Relaxed structures: K2ZnO2

In K2ZnO2, one K atom in 12 was replaced by Rb, Ag or Ba. All runs used one cell of 30 atoms, in which the atoms and the lattice relaxed.

K2ZnO2 (Ibam), relaxed in r2SCAN+SOC:
{"group": "Ibam", "cell": {"a": 5.953, "b": 10.437, "c": 5.373}, "sites": [["K", "8j", 0.137, 0.1525, 0.5], ["O", "8j", 0.1854, 0.4043, 0.5], ["Zn", "4b", 0, 0.5, 0.25]]}

K2ZnO2 (started in Ibam), relaxed in HSE06:
{"group": "C2/c", "cell": {"a": 8.082, "b": 10.429, "c": 5.417, "beta": 132.07}, "sites": [["K", "8f", 0.1363, 0.3475, 0.6362], ["O", "8f", 0.1841, 0.0954, 0.684], ["Zn", "4e", 0, 0, 0.75]]}

Rb substituting for K in K2ZnO2 (Ibam), 1 in 12, relaxed in r2SCAN:
30
Lattice="2.9734 5.2396 2.6932 2.9939 -5.246 2.6829 5.9882 -0.0227 -10.7753" pbc="T T T"
Zn 6.001 -0.041 -9.425
K 8.176 -1.631 -8.172
O 7.158 0.866 -8.065
Zn 5.984 -0.064 -6.733
K 6.8 -3.7 -5.398
Rb 9.741 -1.683 -5.403
O 4.878 1.002 -5.417
O 10.902 0.997 -5.385
K 8.13 1.565 -5.387
O 7.844 4.208 -5.395
O 6.995 -1.067 -5.343
Zn 5.939 0.004 -4.036
K 5.171 -3.624 -2.713
K 8.103 -1.605 -2.662
O 4.84 -0.978 -2.672
O 7.07 1.002 -2.709
K 3.794 1.613 -2.679
K 6.795 3.631 -2.691
Zn 5.97 0.025 -1.351
O 4.112 -4.228 -0.008
K 3.835 -1.591 -0.037
O 1.118 -1.01 -0.009
O 7.083 -0.988 -0.021
O 4.877 1.02 0
K 2.169 1.595 0.006
K 5.137 3.653 -0.005
Zn 5.989 0.011 1.333
O 4.901 -1.002 2.671
K 3.829 1.586 2.687
Zn 5.989 -0.001 4.03

Rb substituting for K in K2ZnO2 (Ibam), 1 in 12, relaxed in PBEsol:
30
Lattice="2.9728 5.1969 2.693 2.9904 -5.2021 2.6837 5.9799 -0.0198 -10.7719" pbc="T T T"
Zn 5.993 -0.033 -9.422
K 8.165 -1.61 -8.161
O 7.152 0.872 -8.061
Zn 5.975 -0.057 -6.731
K 6.791 -3.666 -5.395
Rb 9.736 -1.652 -5.399
O 4.861 0.994 -5.411
O 10.881 0.996 -5.383
K 8.119 1.555 -5.386
O 7.828 4.177 -5.394
O 7.004 -1.053 -5.345
Zn 5.936 0.003 -4.033
K 5.163 -3.6 -2.709
K 8.096 -1.589 -2.665
O 4.829 -0.975 -2.671
O 7.071 0.996 -2.706
K 3.791 1.594 -2.68
K 6.787 3.606 -2.69
Zn 5.964 0.024 -1.349
O 4.116 -4.194 -0.008
K 3.83 -1.577 -0.035
O 1.127 -1.001 -0.007
O 7.084 -0.984 -0.02
O 4.863 1.011 0.003
K 2.169 1.579 0.003
K 5.135 3.624 -0.002
Zn 5.983 0.007 1.335
O 4.887 -0.995 2.677
K 3.825 1.571 2.686
Zn 5.985 0.001 4.032

Rb substituting for K in K2ZnO2 (Ibam), 1 in 12, relaxed in r2SCAN+SOC:
30
Lattice="2.9733 5.2394 2.6936 2.9938 -5.2452 2.682 5.9894 -0.0239 -10.7756" pbc="T T T"
Zn 6.002 -0.042 -9.425
K 8.177 -1.633 -8.173
O 7.159 0.864 -8.065
Zn 5.986 -0.065 -6.734
K 6.801 -3.701 -5.398
Rb 9.742 -1.683 -5.404
O 4.879 1.002 -5.418
O 10.903 0.996 -5.386
K 8.131 1.563 -5.387
O 7.845 4.207 -5.395
O 6.996 -1.068 -5.343
Zn 5.939 0.004 -4.036
K 5.172 -3.623 -2.714
K 8.103 -1.605 -2.663
O 4.841 -0.978 -2.673
O 7.071 1.002 -2.71
K 3.795 1.612 -2.678
K 6.796 3.631 -2.691
Zn 5.971 0.025 -1.352
O 4.112 -4.228 -0.008
K 3.836 -1.591 -0.037
O 1.118 -1.01 -0.009
O 7.084 -0.988 -0.022
O 4.877 1.02 -0.001
K 2.17 1.594 0.007
K 5.137 3.653 -0.005
Zn 5.989 0.011 1.333
O 4.901 -1.002 2.67
K 3.829 1.585 2.688
Zn 5.989 -0.001 4.03

Rb substituting for K in K2ZnO2 (Ibam), 1 in 12, relaxed in HSE06:
30
Lattice="3.0023 5.2367 2.717 3.0177 -5.238 2.7025 6.0382 -0.0238 -10.8592" pbc="T T T"
Zn 6.051 -0.036 -9.499
K 8.246 -1.625 -8.234
O 7.203 0.874 -8.127
Zn 6.034 -0.059 -6.786
O 4.924 0.994 -5.455
K 6.849 -3.691 -5.439
Rb 9.823 -1.663 -5.446
O 7.054 -1.057 -5.39
O 11.005 0.999 -5.43
K 8.197 1.572 -5.427
O 7.921 4.215 -5.435
Zn 5.992 0 -4.067
K 5.215 -3.626 -2.731
K 8.175 -1.605 -2.686
O 4.893 -0.978 -2.693
O 7.121 0.998 -2.73
K 3.825 1.607 -2.698
K 6.85 3.63 -2.712
Zn 6.023 0.023 -1.361
O 4.141 -4.23 -0.012
K 3.865 -1.592 -0.038
O 1.122 -1.003 -0.005
O 7.136 -0.986 -0.019
O 4.928 1.013 0.001
K 2.195 1.595 0.008
K 5.191 3.647 -0.003
Zn 6.04 0.009 1.346
O 4.952 -0.994 2.698
K 3.858 1.587 2.712
Zn 6.046 0.004 4.063

Ag substituting for K in K2ZnO2 (Ibam), 1 in 12, relaxed in r2SCAN:
30
Lattice="3.0068 5.0739 2.7149 3.0219 -5.0644 2.6815 6.0726 -0.0445 -10.8413" pbc="T T T"
Zn 5.986 -0.201 -9.478
O 6.953 1.212 -8.216
K 8.269 -1.736 -7.985
Zn 6.056 0.102 -6.734
Ag 10.129 -1.687 -5.525
O 10.725 0.538 -5.461
K 6.931 -3.49 -5.423
O 7.137 -0.918 -5.446
O 4.924 1.029 -5.382
K 8.265 1.482 -5.368
O 8.05 4.071 -5.273
Zn 6.023 0.019 -4.047
K 8.41 -1.476 -2.99
K 5.291 -3.491 -2.766
K 6.846 3.533 -2.819
O 4.928 -0.936 -2.692
O 7.213 0.961 -2.723
K 3.837 1.588 -2.698
Zn 6.106 -0.009 -1.362
K 5.296 3.558 -0.083
K 3.833 -1.523 -0.004
O 7.218 -0.907 0.027
O 4.947 0.997 -0.031
K 2.197 1.502 -0.019
O 4.078 -4.126 0.091
O 1.155 -0.971 0.078
Zn 6.053 0.059 1.333
O 4.892 -1.003 2.576
K 3.782 1.491 2.715
Zn 5.99 -0.193 4.033

Ag substituting for K in K2ZnO2 (Ibam), 1 in 12, relaxed in PBEsol:
30
Lattice="2.9999 5.0241 2.7236 3.0274 -5.0117 2.6706 6.1161 -0.0723 -10.8872" pbc="T T T"
Zn 6.021 -0.253 -9.513
O 6.992 1.175 -8.242
K 8.327 -1.719 -7.999
Zn 6.07 0.082 -6.756
Ag 10.214 -1.723 -5.57
K 6.963 -3.481 -5.472
O 7.133 -0.934 -5.463
O 10.738 0.456 -5.51
O 4.926 1.012 -5.412
K 8.298 1.425 -5.407
O 8.067 4.008 -5.294
Zn 6.022 0.01 -4.067
K 8.442 -1.473 -3.088
K 6.847 3.48 -2.88
K 5.319 -3.45 -2.824
O 7.244 0.934 -2.751
O 4.93 -0.923 -2.696
K 3.844 1.571 -2.712
Zn 6.131 -0.018 -1.378
K 5.317 3.529 -0.124
K 3.846 -1.501 -0.013
O 7.245 -0.893 0.026
O 4.963 0.994 -0.048
K 2.205 1.486 -0.024
O 4.093 -4.086 0.094
O 1.17 -0.954 0.099
Zn 6.07 0.071 1.323
O 4.894 -0.989 2.557
K 3.816 1.484 2.72
Zn 6.002 -0.216 4.029

Ag substituting for K in K2ZnO2 (Ibam), 1 in 12, relaxed in r2SCAN+SOC:
30
Lattice="3.0076 5.0737 2.715 3.0223 -5.0642 2.6819 6.0726 -0.0439 -10.841" pbc="T T T"
Zn 5.986 -0.202 -9.477
O 6.953 1.213 -8.216
K 8.27 -1.737 -7.984
Zn 6.057 0.103 -6.734
Ag 10.129 -1.687 -5.524
O 10.726 0.537 -5.46
K 6.932 -3.489 -5.423
O 7.137 -0.918 -5.446
O 4.925 1.03 -5.381
K 8.266 1.482 -5.367
O 8.053 4.071 -5.272
Zn 6.023 0.019 -4.047
K 8.41 -1.475 -2.99
K 5.291 -3.491 -2.766
K 6.847 3.533 -2.82
O 4.929 -0.935 -2.691
O 7.213 0.961 -2.723
K 3.837 1.588 -2.698
Zn 6.106 -0.008 -1.362
K 5.297 3.558 -0.084
K 3.834 -1.522 -0.004
O 7.219 -0.907 0.027
O 4.948 0.998 -0.031
K 2.197 1.502 -0.019
O 4.077 -4.126 0.091
O 1.156 -0.971 0.078
Zn 6.054 0.059 1.334
O 4.893 -1.003 2.576
K 3.782 1.491 2.715
Zn 5.991 -0.194 4.034

Ag substituting for K in K2ZnO2 (Ibam), 1 in 12, relaxed in HSE06:
30
Lattice="3.0343 5.0723 2.7414 3.0564 -5.0591 2.693 6.1564 -0.0643 -10.9415" pbc="T T T"
Zn 6.074 -0.192 -9.558
O 7.042 1.189 -8.275
K 8.379 -1.723 -8.041
Zn 6.107 0.079 -6.796
Ag 10.289 -1.72 -5.584
K 6.994 -3.504 -5.474
O 7.181 -0.933 -5.494
O 10.864 0.495 -5.528
O 4.971 1.012 -5.441
K 8.374 1.444 -5.428
O 8.15 4.053 -5.337
Zn 6.075 0.008 -4.091
K 8.504 -1.49 -3.065
K 6.907 3.513 -2.877
K 5.348 -3.49 -2.797
O 7.279 0.943 -2.762
O 4.988 -0.935 -2.713
K 3.886 1.584 -2.731
Zn 6.176 -0.014 -1.381
K 5.368 3.556 -0.1
K 3.875 -1.519 0.001
O 7.29 -0.909 0.021
O 5.024 0.993 -0.033
K 2.246 1.502 -0.029
O 4.125 -4.124 0.075
O 1.161 -0.956 0.092
Zn 6.125 0.047 1.339
O 4.968 -1.001 2.602
K 3.862 1.503 2.738
Zn 6.073 -0.176 4.062

Ba substituting for K in K2ZnO2 (Ibam), 1 in 12, relaxed in r2SCAN:
30
Lattice="3.0468 5.2032 2.7409 3.0771 -5.2177 2.7354 6.0309 -0.0231 -10.8498" pbc="T T T"
Zn 6.056 0.145 -9.506
K 8.16 -1.62 -8.335
O 7.141 1.121 -8.136
Zn 6.062 0.004 -6.788
O 7.32 -0.972 -5.5
O 7.961 4.286 -5.477
Ba 9.905 -1.512 -5.444
O 4.987 0.912 -5.378
O 10.966 0.959 -5.415
K 6.838 -3.643 -5.305
K 8.225 1.688 -5.31
Zn 6.157 -0.086 -4.048
K 3.911 1.484 -2.784
O 5.012 -1.064 -2.704
O 7.218 0.932 -2.67
K 5.211 -3.709 -2.621
K 6.919 3.589 -2.552
K 8.256 -1.664 -2.433
Zn 6.073 -0.026 -1.311
K 3.908 -1.658 -0.083
K 2.332 1.593 -0.103
O 4.218 -4.282 -0.041
O 1.098 -0.93 0.022
K 5.225 3.555 0.037
O 7.162 -1.084 0.062
O 4.954 0.907 0.074
Zn 6.054 -0.109 1.423
K 3.876 1.557 2.716
O 4.925 -1.007 2.906
Zn 6.191 0.068 4.102

Ba substituting for K in K2ZnO2 (Ibam), 1 in 12, relaxed in PBEsol:
30
Lattice="3.0472 5.1658 2.7509 3.0764 -5.1723 2.7317 5.9964 -0.0366 -10.8243" pbc="T T T"
Zn 6.016 0.126 -9.481
K 8.13 -1.613 -8.307
O 7.11 1.119 -8.126
Zn 6.044 0.009 -6.767
O 7.316 -0.964 -5.488
Ba 9.879 -1.494 -5.43
O 4.964 0.902 -5.352
O 10.925 0.95 -5.386
O 7.924 4.248 -5.435
K 6.823 -3.615 -5.289
K 8.199 1.676 -5.278
Zn 6.143 -0.093 -4.03
K 3.898 1.463 -2.774
O 4.993 -1.065 -2.688
O 7.21 0.924 -2.654
K 5.193 -3.691 -2.607
K 6.915 3.559 -2.532
K 8.244 -1.647 -2.416
Zn 6.06 -0.026 -1.296
K 3.894 -1.648 -0.095
K 2.316 1.576 -0.087
O 4.214 -4.251 -0.048
O 1.103 -0.928 0.026
K 5.207 3.52 0.04
O 7.153 -1.082 0.077
O 4.929 0.894 0.091
Zn 6.034 -0.117 1.437
K 3.871 1.55 2.724
O 4.905 -1.003 2.934
Zn 6.19 0.073 4.112

Ba substituting for K in K2ZnO2 (Ibam), 1 in 12, relaxed in r2SCAN+SOC:
30
Lattice="3.0457 5.2007 2.7369 3.0769 -5.219 2.7377 6.0329 -0.0171 -10.8501" pbc="T T T"
Zn 6.06 0.152 -9.507
K 8.161 -1.614 -8.335
O 7.141 1.126 -8.135
Zn 6.061 0.006 -6.789
O 7.321 -0.97 -5.501
O 7.961 4.288 -5.484
Ba 9.907 -1.509 -5.443
O 4.988 0.914 -5.378
O 10.966 0.962 -5.417
K 6.839 -3.641 -5.306
K 8.225 1.69 -5.314
Zn 6.159 -0.084 -4.049
K 3.913 1.485 -2.786
O 5.013 -1.063 -2.706
O 7.218 0.932 -2.67
K 5.213 -3.708 -2.62
K 6.919 3.588 -2.552
K 8.257 -1.662 -2.432
Zn 6.072 -0.026 -1.312
K 3.909 -1.658 -0.08
K 2.332 1.594 -0.108
O 4.22 -4.281 -0.037
O 1.098 -0.929 0.021
K 5.225 3.554 0.038
O 7.162 -1.085 0.06
O 4.955 0.907 0.074
Zn 6.055 -0.11 1.422
K 3.874 1.555 2.712
O 4.924 -1.009 2.903
Zn 6.188 0.066 4.1

Ba substituting for K in K2ZnO2 (Ibam), 1 in 12, relaxed in HSE06:
30
Lattice="3.0905 5.2065 2.7872 3.1159 -5.2109 2.7685 6.0379 -0.0339 -10.9242" pbc="T T T"
Zn 6.035 0.107 -9.565
K 8.143 -1.66 -8.415
O 7.134 1.132 -8.203
Zn 6.104 0.034 -6.808
Ba 9.931 -1.514 -5.538
O 7.36 -0.961 -5.512
O 5.045 0.916 -5.363
O 11.023 0.918 -5.411
O 8.045 4.294 -5.414
K 6.866 -3.654 -5.347
K 8.26 1.708 -5.323
Zn 6.213 -0.087 -4.041
K 3.961 1.488 -2.792
O 5.074 -1.06 -2.686
O 7.265 0.939 -2.654
K 5.259 -3.704 -2.614
K 7.002 3.602 -2.544
K 8.345 -1.654 -2.424
Zn 6.139 -0.021 -1.287
K 3.965 -1.663 -0.072
K 2.35 1.573 -0.095
O 4.244 -4.291 -0.032
O 1.095 -0.924 0.023
O 7.227 -1.072 0.091
O 5.018 0.903 0.107
K 5.279 3.553 0.072
Zn 6.123 -0.104 1.466
K 3.901 1.559 2.729
O 5 -1.004 2.952
Zn 6.259 0.071 4.173
